Relaxed structures: Ag5In3

In Ag5In3, one Ag atom in 20 (site 1 of 3) was replaced by Pt or Au. All runs used one cell of 32 atoms, in which the atoms and the lattice relaxed.

Ag5In3 (Cmmm), relaxed in vdW-DF2 (VASP):
{"group": "Cmmm", "cell": {"a": 8.67, "b": 9.342, "c": 4.641}, "sites": [["Ag", "2a", 0, 0, 0], ["Ag", "4e", 0.25, 0.25, 0], ["Ag", "4h", 0.248, 0.5, 0.5], ["In", "2b", 0, 0.5, 0], ["In", "4j", 0, 0.2316, 0.5]]}

Ag5In3 (Cmmm), relaxed in GAM (VASP):
{"group": "Cmmm", "cell": {"a": 8.358, "b": 8.912, "c": 4.498}, "sites": [["Ag", "2a", 0, 0, 0], ["Ag", "4e", 0.25, 0.25, 0], ["Ag", "4h", 0.2461, 0.5, 0.5], ["In", "2b", 0, 0.5, 0], ["In", "4j", 0, 0.2391, 0.5]]}

Pt substituting for Ag (site 1 of 3) in Ag5In3 (Cmmm), 1 in 20, relaxed in r2SCAN (our DFT code):
{"group": "Fmmm", "cell": {"a": 8.526, "b": 16.698, "c": 17.207}, "sites": [["Ag", "4b", 0, 0, 0.5], ["Ag", "8c", 0, 0.25, 0.25], ["Ag", "16k", 0.25, 0.121, 0.25], ["Ag", "16m", 0, 0.1215, 0.3756], ["Ag", "16m", 0, 0.1278, 0.1248], ["Ag", "16o", 0.2437, 0.1299, 0], ["In", "8h", 0, 0.2447, 0.5], ["In", "8i", 0, 0, 0.2521], ["In", "16j", 0.25, 0.25, 0.1345], ["In", "16n", 0.2384, 0, 0.112], ["Pt", "4a", 0, 0, 0]]}

Pt substituting for Ag (site 1 of 3) in Ag5In3 (Cmmm), 1 in 20, relaxed in PBEsol (our DFT code):
{"group": "Fmmm", "cell": {"a": 8.492, "b": 16.388, "c": 17.022}, "sites": [["Ag", "4b", 0, 0, 0.5], ["Ag", "8c", 0, 0.25, 0.25], ["Ag", "16k", 0.25, 0.1201, 0.25], ["Ag", "16m", 0, 0.1221, 0.3752], ["Ag", "16m", 0, 0.1273, 0.1246], ["Ag", "16o", 0.2449, 0.1305, 0], ["In", "8h", 0, 0.2457, 0.5], ["In", "8i", 0, 0, 0.2512], ["In", "16j", 0.25, 0.25, 0.1351], ["In", "16n", 0.2407, 0, 0.1121], ["Pt", "4a", 0, 0, 0]]}

Pt substituting for Ag (site 1 of 3) in Ag5In3 (Cmmm), 1 in 20, relaxed in GAM (VASP):
{"group": "Fmmm", "cell": {"a": 8.818, "b": 17.054, "c": 17.626}, "sites": [["Ag", "4b", 0, 0, 0.5], ["Ag", "8c", 0, 0.25, 0.25], ["Ag", "16k", 0.25, 0.1219, 0.25], ["Ag", "16m", 0, 0.1231, 0.3755], ["Ag", "16m", 0, 0.126, 0.1244], ["Ag", "16o", 0.2457, 0.1278, 0], ["In", "8h", 0, 0.2475, 0.5], ["In", "8i", 0, 0, 0.2516], ["In", "16j", 0.25, 0.25, 0.1318], ["In", "16n", 0.2404, 0, 0.115], ["Pt", "4a", 0, 0, 0]]}

Pt substituting for Ag (site 1 of 3) in Ag5In3 (Cmmm), 1 in 20, relaxed in HSE06 (our DFT code):
{"group": "Fmmm", "cell": {"a": 8.589, "b": 16.746, "c": 17.305}, "sites": [["Ag", "4b", 0, 0, 0.5], ["Ag", "8c", 0, 0.25, 0.25], ["Ag", "16k", 0.25, 0.1205, 0.25], ["Ag", "16m", 0, 0.1211, 0.3755], ["Ag", "16m", 0, 0.128, 0.1246], ["Ag", "16o", 0.2423, 0.1304, 0], ["In", "8h", 0, 0.2439, 0.5], ["In", "8i", 0, 0, 0.2521], ["In", "16j", 0.25, 0.25, 0.1345], ["In", "16n", 0.2367, 0, 0.1113], ["Pt", "4a", 0, 0, 0]]}

Au substituting for Ag (site 1 of 3) in Ag5In3 (Cmmm), 1 in 20, relaxed in r2SCAN (our DFT code):
{"group": "Fmmm", "cell": {"a": 8.628, "b": 16.689, "c": 17.121}, "sites": [["Ag", "4b", 0, 0, 0.5], ["Ag", "8c", 0, 0.25, 0.25], ["Ag", "16k", 0.25, 0.1216, 0.25], ["Ag", "16m", 0, 0.1238, 0.375], ["Ag", "16m", 0, 0.1263, 0.1251], ["Ag", "16o", 0.2498, 0.1291, 0.5], ["Au", "4a", 0, 0, 0], ["In", "8h", 0, 0.2488, 0.5], ["In", "8i", 0, 0, 0.2499], ["In", "16j", 0.25, 0.25, 0.1338], ["In", "16n", 0.2473, 0, 0.1152]]}

Au substituting for Ag (site 1 of 3) in Ag5In3 (Cmmm), 1 in 20, relaxed in PBEsol (our DFT code):
{"group": "Fmmm", "cell": {"a": 8.542, "b": 16.452, "c": 16.969}, "sites": [["Ag", "4b", 0, 0, 0.5], ["Ag", "8c", 0, 0.25, 0.25], ["Ag", "16k", 0.25, 0.121, 0.25], ["Ag", "16m", 0, 0.1242, 0.375], ["Ag", "16m", 0, 0.1259, 0.1251], ["Ag", "16o", 0.2499, 0.1296, 0.5], ["Au", "4a", 0, 0, 0], ["In", "8h", 0, 0.2491, 0.5], ["In", "8i", 0, 0, 0.2498], ["In", "16j", 0.25, 0.25, 0.1344], ["In", "16n", 0.2485, 0, 0.115]]}

Au substituting for Ag (site 1 of 3) in Ag5In3 (Cmmm), 1 in 20, relaxed in GAM (VASP):
{"group": "Fmmm", "cell": {"a": 8.968, "b": 16.836, "c": 17.731}, "sites": [["Ag", "4b", 0, 0, 0.5], ["Ag", "8c", 0, 0.25, 0.25], ["Ag", "16k", 0.25, 0.123, 0.25], ["Ag", "16m", 0, 0.1245, 0.375], ["Ag", "16m", 0, 0.1255, 0.125], ["Ag", "16o", 0.2497, 0.1272, 0], ["Au", "4a", 0, 0, 0], ["In", "8h", 0, 0.2494, 0.5], ["In", "8i", 0, 0, 0.2499], ["In", "16j", 0.25, 0.25, 0.1306], ["In", "16n", 0.2483, 0, 0.1189]]}

Au substituting for Ag (site 1 of 3) in Ag5In3 (Cmmm), 1 in 20, relaxed in HSE06 (our DFT code):
{"group": "Fmmm", "cell": {"a": 8.703, "b": 16.74, "c": 17.204}, "sites": [["Ag", "4b", 0, 0, 0.5], ["Ag", "8c", 0, 0.25, 0.25], ["Ag", "16k", 0.25, 0.121, 0.25], ["Ag", "16m", 0, 0.1237, 0.3751], ["Ag", "16m", 0, 0.1262, 0.1249], ["Ag", "16o", 0.2491, 0.1295, 0], ["Au", "4a", 0, 0, 0], ["In", "8h", 0, 0.2483, 0.5], ["In", "8i", 0, 0, 0.25], ["In", "16j", 0.25, 0.25, 0.1339], ["In", "16n", 0.2467, 0, 0.115]]}
